Relaxed structures: Sr2TiPbO6

Hydrostatic pressure was applied to Sr2TiPbO6. The atoms and the lattice relaxed at each pressure.

Sr2TiPbO6 (P4/mmm), unstable to distortion according to a learned potential, relaxed in LDA (Quantum ESPRESSO):
{"group": "P4/mmm", "cell": {"a": 5.666, "c": 4.043}, "sites": [["O", "1b", 0, 0, 0.5], ["O", "1d", 0.5, 0.5, 0.5], ["O", "4j", 0.238, 0.238, 0], ["Pb", "1c", 0.5, 0.5, 0], ["Sr", "2e", 0, 0.5, 0.5], ["Ti", "1a", 0, 0, 0]]}

Sr2TiPbO6 (P4/mmm), at 2.5 GPa, relaxed in PBEsol (GPAW):
{"group": "P4/mmm", "cell": {"a": 5.693, "c": 4.062}, "sites": [["O", "1b", 0, 0, 0.5], ["O", "1d", 0.5, 0.5, 0.5], ["O", "4j", 0.2384, 0.2384, 0], ["Pb", "1c", 0.5, 0.5, 0], ["Sr", "2e", 0, 0.5, 0.5], ["Ti", "1a", 0, 0, 0]]}

Sr2TiPbO6 (P4/mmm), at 5 GPa, relaxed in PBEsol (GPAW):
{"group": "P4/mmm", "cell": {"a": 5.666, "c": 4.042}, "sites": [["O", "1b", 0, 0, 0.5], ["O", "1d", 0.5, 0.5, 0.5], ["O", "4j", 0.2385, 0.2385, 0], ["Pb", "1c", 0.5, 0.5, 0], ["Sr", "2e", 0, 0.5, 0.5], ["Ti", "1a", 0, 0, 0]]}

Sr2TiPbO6 (P4/mmm), at 7.5 GPa, relaxed in PBEsol (GPAW):
{"group": "P4/mmm", "cell": {"a": 5.641, "c": 4.022}, "sites": [["O", "1b", 0, 0, 0.5], ["O", "1d", 0.5, 0.5, 0.5], ["O", "4j", 0.2386, 0.2386, 0], ["Pb", "1c", 0.5, 0.5, 0], ["Sr", "2e", 0, 0.5, 0.5], ["Ti", "1a", 0, 0, 0]]}

Sr2TiPbO6 (P4/mmm), at 7.5 GPa, relaxed in LDA (Quantum ESPRESSO):
{"group": "P4/mmm", "cell": {"a": 5.592, "c": 3.986}, "sites": [["O", "1b", 0, 0, 0.5], ["O", "1d", 0.5, 0.5, 0.5], ["O", "4j", 0.2383, 0.2383, 0], ["Pb", "1c", 0.5, 0.5, 0], ["Sr", "2e", 0, 0.5, 0.5], ["Ti", "1a", 0, 0, 0]]}
